Relaxed structures: Ta3Pd2

One point defect at a time was put into Ta3Pd2: Pd vacancy; Ta vacancy (next to 2 Pd and 12 Ta); Ta vacancy (next to 5 Pd and 9 Ta). The perfect cell has 25 atoms. Its lattice was held, and the atoms relaxed.

A neutral Pd vacancy in Ta3Pd2 (I4/mmm), 25-atom cell, relaxed in r2SCAN:
{"group": "I4", "cell": {"a": 7.345, "c": 15.468}, "sites": [["Pd", "2a", 0, 0, 0.3986], ["Pd", "8c", 0.0967, 0.6989, 0.5011], ["Pd", "8c", 0.0974, 0.713, 0.901], ["Ta", "2a", 0, 0, 0.1997], ["Ta", "2a", 0, 0, 0.5925], ["Ta", "2a", 0, 0, 0.804], ["Ta", "8c", 0.0974, 0.6981, 0.3089], ["Ta", "8c", 0.0979, 0.6989, 0.6991], ["Ta", "8c", 0.099, 0.7074, 0.091]]}

A neutral Pd vacancy in Ta3Pd2 (I4/mmm), 25-atom cell, relaxed in PBEsol:
{"group": "I4", "cell": {"a": 7.32, "c": 15.286}, "sites": [["Pd", "2a", 0, 0, 0.3992], ["Pd", "8c", 0.0951, 0.6981, 0.5005], ["Pd", "8c", 0.0974, 0.7157, 0.9016], ["Ta", "2a", 0, 0, 0.2001], ["Ta", "2a", 0, 0, 0.5924], ["Ta", "2a", 0, 0, 0.8031], ["Ta", "8c", 0.097, 0.6976, 0.3089], ["Ta", "8c", 0.0978, 0.6987, 0.6989], ["Ta", "8c", 0.0991, 0.7083, 0.0911]]}

A neutral Ta vacancy (next to 2 Pd and 12 Ta) in Ta3Pd2 (I4/mmm), 25-atom cell, relaxed in r2SCAN:
{"group": "I4/m", "cell": {"a": 7.345, "c": 15.468}, "sites": [["Pd", "4e", 0, 0, 0.1963], ["Pd", "16i", 0.0951, 0.6982, 0.3027], ["Ta", "4e", 0, 0, 0.392], ["Ta", "8h", 0.0893, 0.6987, 0.5], ["Ta", "16i", 0.0985, 0.7089, 0.1046]]}

A neutral Ta vacancy (next to 2 Pd and 12 Ta) in Ta3Pd2 (I4/mmm), 25-atom cell, relaxed in PBEsol:
{"group": "I4/m", "cell": {"a": 7.32, "c": 15.286}, "sites": [["Pd", "4e", 0, 0, 0.1974], ["Pd", "16i", 0.0956, 0.6979, 0.3021], ["Ta", "4e", 0, 0, 0.3921], ["Ta", "8h", 0.0905, 0.6987, 0.5], ["Ta", "16i", 0.0987, 0.7088, 0.1047]]}

A neutral Ta vacancy (next to 5 Pd and 9 Ta) in Ta3Pd2 (I4/mmm), 25-atom cell, relaxed in r2SCAN:
{"group": "I4", "cell": {"a": 7.345, "c": 15.468}, "sites": [["Pd", "2a", 0, 0, 0.0103], ["Pd", "2a", 0, 0, 0.4022], ["Pd", "8c", 0.0932, 0.6893, 0.4986], ["Pd", "8c", 0.0969, 0.7301, 0.8924], ["Ta", "2a", 0, 0, 0.2028], ["Ta", "2a", 0, 0, 0.5855], ["Ta", "8c", 0.0891, 0.6973, 0.3095], ["Ta", "8c", 0.0983, 0.7063, 0.7021], ["Ta", "8c", 0.1055, 0.699, 0.0954]]}

A neutral Ta vacancy (next to 5 Pd and 9 Ta) in Ta3Pd2 (I4/mmm), 25-atom cell, relaxed in PBEsol:
{"group": "I4", "cell": {"a": 7.32, "c": 15.286}, "sites": [["Pd", "2a", 0, 0, 0.0104], ["Pd", "2a", 0, 0, 0.4027], ["Pd", "8c", 0.0924, 0.6888, 0.4979], ["Pd", "8c", 0.0967, 0.7316, 0.8928], ["Ta", "2a", 0, 0, 0.2027], ["Ta", "2a", 0, 0, 0.5855], ["Ta", "8c", 0.0886, 0.6971, 0.3096], ["Ta", "8c", 0.0984, 0.7063, 0.7022], ["Ta", "8c", 0.1056, 0.699, 0.0954]]}
